Relaxed structures: BaZnIn

Films of BaZnIn with (010) faces were cut to different thicknesses. Each has the bulk's composition, and bare surfaces. Indices refer to the conventional cell of the ordered crystal (C2/m). The in-plane lattice was held at the bulk's, and all atoms relaxed.

The (010) surface of BaZnIn (C2/m), 5.0 Å film, relaxed in PBEsol:
12
Lattice="8.3381 -0.0063 0 -0.1711 7.9686 0 0 0 15.4992" pbc="T T F"
Ba 6.201 3.136 6.156
Ba 1.966 4.826 6.156
In 0.835 1.191 6.484
In 7.332 6.771 6.484
Zn 3.52 1.043 6.934
Zn 4.647 6.919 6.934
Zn 0.563 2.938 8.565
Zn 7.604 5.024 8.565
In 3.248 2.79 9.015
In 4.919 5.172 9.015
Ba 6.221 0.839 9.343
Ba 1.946 7.123 9.343

The (010) surface of BaZnIn (C2/m), 7.5 Å film, relaxed in PBEsol:
18
Lattice="8.3381 -0.0063 0 -0.1711 7.9686 0 0 0 17.9983" pbc="T T F"
Ba 6.181 3.437 6.254
Ba 1.986 4.525 6.254
In 0.681 1.347 6.509
In 7.486 6.616 6.509
Zn 3.461 1.08 6.659
Zn 4.706 6.883 6.659
Ba 6.292 0.657 8.999
In 3.345 2.716 8.999
Zn 0.511 2.867 8.999
Zn 7.656 5.095 8.999
In 4.822 5.247 8.999
Ba 1.875 7.306 8.999
Zn 3.461 1.08 11.339
Zn 4.706 6.883 11.339
In 0.681 1.347 11.489
In 7.486 6.616 11.489
Ba 6.181 3.437 11.745
Ba 1.986 4.525 11.745

The (010) surface of BaZnIn (C2/m), 10.0 Å film, relaxed in PBEsol:
24
Lattice="8.3381 -0.0063 0 -0.1711 7.9686 0 0 0 20.4975" pbc="T T F"
Ba 6.198 3.358 6.309
Ba 1.969 4.604 6.309
In 0.725 1.331 6.458
In 7.442 6.631 6.458
Zn 3.458 1.025 6.578
Zn 4.709 6.937 6.578
In 3.412 2.633 8.891
Zn 0.535 2.826 8.946
Zn 7.632 5.136 8.946
In 4.755 5.33 8.891
Ba 6.318 0.563 9.084
Ba 1.849 7.399 9.084
Ba 6.103 3.411 11.414
Ba 2.064 4.551 11.414
Zn 3.548 1.155 11.551
In 0.672 1.349 11.607
In 7.495 6.614 11.607
Zn 4.619 6.807 11.551
Zn 0.625 2.956 13.92
Zn 7.542 5.007 13.92
In 3.358 2.65 14.039
In 4.809 5.312 14.039
Ba 6.224 0.617 14.189
Ba 1.943 7.345 14.189
